Relaxed structures: Ga4Al4AsSb7

One point defect at a time was put into Ga4Al4AsSb7: Al vacancy (site 3 of 4); Ga-on-Al antisite (site 4 of 4); As-on-Ga antisite (site 1 of 4). The perfect cell has 32 atoms. Its lattice was held, and the atoms relaxed.

Ga4Al4AsSb7 (P1), relaxed in r2SCAN:
32
Lattice="7.1386 2.1592 -0.0027 0 8.6367 0 4.5373 -2.1592 14.6989" pbc="T T T"
Al 0.173 4.319 0.007
Al 0.173 8.637 0.007
As 2.615 4.319 0.46
As 2.615 8.637 0.46
Ga 3.209 2.16 1.688
Ga 3.209 6.478 1.688
Sb 5.818 2.159 2.222
Sb 5.818 6.477 2.222
Al 6.44 4.318 3.638
Al 6.44 8.636 3.638
Sb 1.935 2.159 4.039
Sb 1.935 6.477 4.039
Al 2.574 0 5.47
Al 2.574 4.318 5.47
Sb 5.181 4.318 5.975
Sb 5.181 8.636 5.975
Ga 5.823 2.159 7.363
Ga 5.823 6.478 7.363
Sb 8.424 2.159 7.82
Sb 8.424 6.477 7.82
Ga 9.067 4.319 9.227
Ga 9.067 8.637 9.227
Sb 4.535 2.159 9.665
Sb 4.535 6.477 9.665
Ga 5.184 0 11.043
Ga 5.184 4.319 11.043
Sb 7.782 0 11.561
Sb 7.782 4.318 11.561
Al 8.397 2.159 13.006
Al 8.397 6.478 13.006
Sb 11.064 2.159 13.364
Sb 11.064 6.478 13.364

Ga4Al4AsSb7 (P1), relaxed in PBEsol:
32
Lattice="7.1192 2.1519 -0.0067 0 8.6078 0 4.5167 -2.1519 14.6346" pbc="T T T"
Al 0.175 4.304 0.007
Al 0.175 8.608 0.007
As 2.611 4.304 0.463
As 2.611 8.608 0.463
Ga 3.199 2.153 1.677
Ga 3.199 6.457 1.677
Sb 5.799 2.151 2.206
Sb 5.799 6.455 2.206
Al 6.419 4.304 3.619
Al 6.419 8.608 3.619
Sb 1.928 2.151 4.017
Sb 1.928 6.455 4.017
Al 2.562 0 5.446
Al 2.562 4.304 5.446
Sb 5.163 4.303 5.95
Sb 5.163 8.607 5.95
Ga 5.804 2.152 7.33
Ga 5.804 6.456 7.33
Sb 8.396 2.152 7.784
Sb 8.396 6.456 7.784
Ga 9.038 4.304 9.184
Ga 9.038 8.608 9.184
Sb 4.517 2.152 9.621
Sb 4.517 6.456 9.621
Ga 5.163 0 10.993
Ga 5.163 4.304 10.993
Sb 7.753 0 11.506
Sb 7.753 4.304 11.506
Al 8.367 2.152 12.947
Al 8.367 6.456 12.947
Sb 11.026 2.152 13.3
Sb 11.026 6.456 13.3

Ga4Al4AsSb7 (P1), relaxed in r2SCAN+D3(BJ):
32
Lattice="7.1078 2.148 -0.0058 0 8.5921 0 4.5112 -2.148 14.6114" pbc="T T T"
Al 0.174 4.296 0.008
Al 0.174 8.592 0.008
As 2.605 4.296 0.458
As 2.605 8.592 0.458
Ga 3.193 2.149 1.675
Ga 3.193 6.445 1.675
Sb 5.79 2.148 2.205
Sb 5.79 6.444 2.205
Al 6.409 4.296 3.613
Al 6.409 8.592 3.613
Sb 1.924 2.148 4.012
Sb 1.924 6.444 4.012
Al 2.56 0 5.437
Al 2.56 4.296 5.437
Sb 5.155 4.296 5.938
Sb 5.155 8.592 5.938
Ga 5.795 2.148 7.318
Ga 5.795 6.444 7.318
Sb 8.384 2.148 7.77
Sb 8.384 6.444 7.77
Ga 9.023 4.296 9.17
Ga 9.023 8.592 9.17
Sb 4.511 2.148 9.606
Sb 4.511 6.444 9.606
Ga 5.157 0 10.976
Ga 5.157 4.296 10.976
Sb 7.743 0 11.491
Sb 7.743 4.296 11.491
Al 8.356 2.148 12.928
Al 8.356 6.444 12.928
Sb 11.011 2.148 13.281
Sb 11.011 6.444 13.281

A neutral Al vacancy (site 3 of 4) in Ga4Al4AsSb7 (P1), 32-atom cell, relaxed in r2SCAN:
31
Lattice="7.1386 2.1592 -0.0027 0 8.6367 0 4.5373 -2.1592 14.6989" pbc="T T T"
Al 0.183 4.332 0.042
Al 0.187 8.636 0.03
As 2.619 4.345 0.522
As 2.633 8.644 0.471
Ga 3.196 2.163 1.757
Ga 3.193 6.526 1.81
Sb 5.823 2.16 2.258
Sb 5.841 6.514 2.284
Al 6.52 4.323 3.669
Al 6.432 8.67 3.768
Sb 1.999 2.039 4.158
Sb 1.957 6.655 4.249
Al 2.573 4.323 5.449
Sb 4.829 8.629 5.947
Sb 5.185 4.313 5.982
Ga 5.853 2.071 7.251
Ga 5.798 6.541 7.295
Sb 8.532 2.08 7.533
Sb 8.409 6.47 7.798
Ga 9.061 4.227 9.089
Ga 9.064 8.662 9.168
Sb 4.557 2.143 9.603
Sb 4.534 6.469 9.639
Ga 5.175 -0.002 11.033
Ga 5.193 4.303 11.014
Sb 7.78 0.017 11.544
Sb 7.806 4.289 11.502
Al 8.388 2.168 13.035
Al 8.406 6.468 12.98
Sb 11.066 2.167 13.385
Sb 11.076 6.478 13.359

A neutral Al vacancy (site 3 of 4) in Ga4Al4AsSb7 (P1), 32-atom cell, relaxed in PBEsol:
31
Lattice="7.1192 2.1519 -0.0067 0 8.6078 0 4.5167 -2.1519 14.6346" pbc="T T T"
Al 0.194 8.602 0.037
Al 0.192 4.326 0.058
As 2.64 8.614 0.483
As 2.623 4.339 0.572
Ga 3.183 2.146 1.784
Ga 3.201 6.522 1.847
Sb 5.81 2.148 2.26
Sb 5.853 6.506 2.311
Al 6.533 4.301 3.668
Al 6.451 8.66 3.795
Sb 2.026 1.928 4.211
Sb 1.994 6.744 4.32
Al 2.531 4.307 5.38
Sb 5.141 4.29 5.946
Sb 4.709 8.591 5.881
Ga 5.831 2.037 7.18
Ga 5.761 6.53 7.235
Sb 8.529 2.061 7.373
Sb 8.366 6.452 7.737
Ga 9.017 4.19 9.005
Ga 9.018 8.655 9.096
Sb 4.529 2.129 9.525
Sb 4.502 6.45 9.58
Ga 5.171 4.282 10.948
Ga 5.145 0.001 10.98
Sb 7.781 4.265 11.429
Sb 7.748 0.029 11.481
Al 8.374 6.444 12.909
Al 8.354 2.165 13
Sb 11.031 2.164 13.333
Sb 11.04 6.455 13.289

A neutral Al vacancy (site 3 of 4) in Ga4Al4AsSb7 (P1), 32-atom cell, relaxed in r2SCAN+D3(BJ):
31
Lattice="7.1078 2.148 -0.0058 0 8.5921 0 4.5112 -2.148 14.6114" pbc="T T T"
Al 0.187 4.315 0.049
Al 0.19 8.59 0.031
As 2.611 4.331 0.538
As 2.626 8.601 0.469
Ga 3.18 2.15 1.756
Ga 3.185 6.505 1.816
Sb 5.797 2.149 2.244
Sb 5.824 6.487 2.281
Al 6.501 4.299 3.65
Al 6.414 8.634 3.759
Sb 1.999 1.994 4.155
Sb 1.959 6.66 4.261
Al 2.549 4.299 5.403
Sb 5.151 4.288 5.941
Sb 4.772 8.58 5.897
Ga 5.821 2.05 7.193
Ga 5.764 6.51 7.243
Sb 8.498 2.059 7.439
Sb 8.363 6.434 7.742
Ga 9.015 4.194 9.016
Ga 9.016 8.62 9.102
Sb 4.53 2.128 9.533
Sb 4.505 6.436 9.577
Ga 5.166 4.277 10.942
Ga 5.146 -0.002 10.967
Sb 7.769 4.261 11.421
Sb 7.741 0.022 11.472
Al 8.365 6.432 12.895
Al 8.346 2.16 12.967
Sb 11.014 2.159 13.307
Sb 11.023 6.444 13.273

A neutral Ga-on-Al antisite (site 4 of 4) in Ga4Al4AsSb7 (P1), 32-atom cell, relaxed in r2SCAN:
32
Lattice="7.1386 2.1592 -0.0027 0 8.6367 0 4.5373 -2.1592 14.6989" pbc="T T T"
Al 0.172 4.318 0.004
Al 0.169 8.638 0.007
As 2.618 4.317 0.451
As 2.612 8.638 0.463
Ga 3.208 2.165 1.685
Ga 3.208 6.473 1.684
Sb 5.817 2.159 2.222
Sb 5.818 6.477 2.22
Al 6.44 4.319 3.637
Al 6.44 8.636 3.636
Sb 1.935 2.161 4.038
Sb 1.935 6.475 4.037
Al 2.574 0 5.467
Al 2.573 4.319 5.473
Sb 5.181 4.318 5.976
Sb 5.181 8.636 5.974
Ga 5.825 2.159 7.362
Ga 5.824 6.478 7.364
Sb 8.425 2.158 7.819
Sb 8.424 6.478 7.825
Ga 9.067 4.316 9.23
Ga 9.069 8.64 9.233
Sb 4.535 2.159 9.663
Sb 4.539 6.477 9.667
Ga 5.181 0.004 11.046
Ga 5.185 4.315 11.045
Sb 7.781 0.002 11.567
Sb 7.783 4.316 11.565
Ga 8.401 2.16 12.991
Al 8.398 6.478 13.014
Sb 11.057 2.159 13.362
Sb 11.065 6.478 13.364

A neutral Ga-on-Al antisite (site 4 of 4) in Ga4Al4AsSb7 (P1), 32-atom cell, relaxed in PBEsol:
32
Lattice="7.1192 2.1519 -0.0067 0 8.6078 0 4.5167 -2.1519 14.6346" pbc="T T T"
Al 0.174 4.303 0.004
Al 0.17 8.61 0.006
As 2.615 4.302 0.45
As 2.608 8.61 0.466
Ga 3.199 2.158 1.674
Ga 3.198 6.451 1.672
Sb 5.797 2.152 2.207
Sb 5.798 6.455 2.205
Al 6.419 4.304 3.619
Al 6.419 8.607 3.618
Sb 1.928 2.154 4.016
Sb 1.929 6.453 4.015
Al 2.563 0 5.442
Al 2.562 4.304 5.45
Sb 5.164 8.607 5.949
Sb 5.164 4.303 5.95
Ga 5.805 2.151 7.329
Ga 5.805 6.456 7.33
Sb 8.398 2.151 7.783
Sb 8.396 6.457 7.79
Ga 9.037 4.301 9.187
Ga 9.039 8.611 9.19
Sb 4.517 2.151 9.62
Sb 4.522 6.456 9.624
Ga 5.161 0.004 10.997
Ga 5.165 4.301 10.995
Sb 7.752 0.003 11.514
Sb 7.755 4.301 11.512
Ga 8.371 2.152 12.931
Al 8.369 6.456 12.955
Sb 11.015 2.152 13.297
Sb 11.027 6.456 13.3

A neutral Ga-on-Al antisite (site 4 of 4) in Ga4Al4AsSb7 (P1), 32-atom cell, relaxed in r2SCAN+D3(BJ):
32
Lattice="7.1078 2.148 -0.0058 0 8.5921 0 4.5112 -2.148 14.6114" pbc="T T T"
Al 0.173 4.295 0.004
Al 0.17 8.593 0.008
As 2.608 4.295 0.448
As 2.602 8.594 0.461
Ga 3.193 2.153 1.672
Ga 3.192 6.44 1.671
Sb 5.788 2.148 2.205
Sb 5.79 6.443 2.203
Al 6.41 4.297 3.613
Al 6.41 8.591 3.612
Sb 1.924 2.15 4.012
Sb 1.925 6.442 4.011
Al 2.56 0 5.434
Al 2.559 4.296 5.44
Sb 5.156 4.296 5.939
Sb 5.156 8.591 5.938
Ga 5.797 2.148 7.317
Ga 5.796 6.444 7.319
Sb 8.385 2.147 7.77
Sb 8.384 6.445 7.776
Ga 9.023 4.293 9.173
Ga 9.025 8.595 9.176
Sb 4.511 2.148 9.605
Sb 4.515 6.444 9.609
Ga 5.155 0.004 10.979
Ga 5.159 4.293 10.978
Sb 7.742 0.002 11.497
Sb 7.744 4.294 11.496
Ga 8.361 2.148 12.913
Al 8.358 6.444 12.937
Sb 11.002 2.148 13.279
Sb 11.011 6.444 13.281

A neutral As-on-Ga antisite (site 1 of 4) in Ga4Al4AsSb7 (P1), 32-atom cell, relaxed in r2SCAN:
32
Lattice="7.1386 2.1592 -0.0027 0 8.6367 0 4.5373 -2.1592 14.6989" pbc="T T T"
Al 0.167 8.666 -0.001
As 2.568 4.159 0.396
As 2.6 8.778 0.412
As 3.181 6.48 1.645
Ga 3.207 2.162 1.678
Sb 5.817 2.17 2.216
Sb 5.879 6.485 2.268
Al 6.462 8.673 3.648
Al 6.45 4.3 3.662
Sb 1.949 2.161 4.03
Sb 1.948 6.495 4.13
Al 2.607 0.043 5.5
Al 2.588 4.293 5.487
Sb 5.189 4.313 5.989
Sb 5.212 8.644 5.99
Ga 5.841 2.165 7.383
Ga 5.831 6.473 7.371
Sb 8.439 2.176 7.832
Sb 8.428 6.46 7.821
Ga 9.063 8.63 9.196
Ga 9.07 4.322 9.261
Sb 4.54 2.165 9.676
Sb 4.524 6.47 9.658
Ga 5.167 -0.01 11.034
Ga 5.185 4.326 11.052
Sb 7.768 -0.019 11.508
Sb 7.776 4.323 11.588
Al 8.355 2.115 12.97
Al 8.41 6.505 12.996
Sb 11.007 2.143 13.333
Sb 11.075 6.48 13.38
Al 4.676 2.117 14.683

A neutral As-on-Ga antisite (site 1 of 4) in Ga4Al4AsSb7 (P1), 32-atom cell, relaxed in PBEsol:
32
Lattice="7.1192 2.1519 -0.0067 0 8.6078 0 4.5167 -2.1519 14.6346" pbc="T T T"
Al 0.169 8.635 -0.001
As 2.567 4.162 0.406
As 2.599 8.736 0.419
As 3.17 6.456 1.635
Ga 3.198 2.154 1.673
Sb 5.797 2.163 2.199
Sb 5.855 6.463 2.249
Al 6.426 4.286 3.642
Al 6.439 8.643 3.628
Sb 1.938 2.154 4.008
Sb 1.937 6.471 4.105
Al 2.596 0.042 5.474
Al 2.574 4.277 5.462
Sb 5.169 4.298 5.963
Sb 5.195 8.613 5.964
Ga 5.821 2.157 7.347
Ga 5.811 6.45 7.337
Sb 8.412 2.169 7.794
Sb 8.4 6.438 7.785
Ga 9.042 4.307 9.217
Ga 9.033 8.602 9.154
Sb 4.524 2.158 9.631
Sb 4.504 6.449 9.614
Ga 5.147 -0.009 10.983
Ga 5.166 4.313 11.001
Sb 7.739 -0.018 11.458
Sb 7.75 4.31 11.532
Al 8.327 2.112 12.914
Al 8.383 6.482 12.937
Sb 10.973 2.136 13.269
Sb 11.038 6.459 13.315
Al 4.656 2.113 14.619

A neutral As-on-Ga antisite (site 1 of 4) in Ga4Al4AsSb7 (P1), 32-atom cell, relaxed in r2SCAN+D3(BJ):
32
Lattice="7.1078 2.148 -0.0058 0 8.5921 0 4.5112 -2.148 14.6114" pbc="T T T"
Al 0.168 8.621 0
As 2.556 4.135 0.393
As 2.59 8.734 0.411
As 3.164 6.446 1.628
Ga 3.194 2.151 1.67
Sb 5.79 2.16 2.199
Sb 5.848 6.452 2.251
Al 6.42 4.279 3.637
Al 6.432 8.628 3.624
Sb 1.937 2.151 4.004
Sb 1.938 6.462 4.101
Al 2.594 0.043 5.467
Al 2.574 4.271 5.452
Sb 5.163 4.291 5.952
Sb 5.187 8.599 5.953
Ga 5.813 2.154 7.338
Ga 5.803 6.44 7.326
Sb 8.4 2.166 7.782
Sb 8.388 6.426 7.77
Ga 9.02 8.585 9.138
Ga 9.027 4.301 9.205
Sb 4.516 2.154 9.618
Sb 4.499 6.437 9.599
Ga 5.14 -0.01 10.969
Ga 5.159 4.304 10.986
Sb 7.729 -0.02 11.437
Sb 7.738 4.301 11.518
Al 8.313 2.103 12.892
Al 8.371 6.472 12.919
Sb 10.952 2.132 13.25
Sb 11.022 6.447 13.299
Al 4.649 2.106 14.597
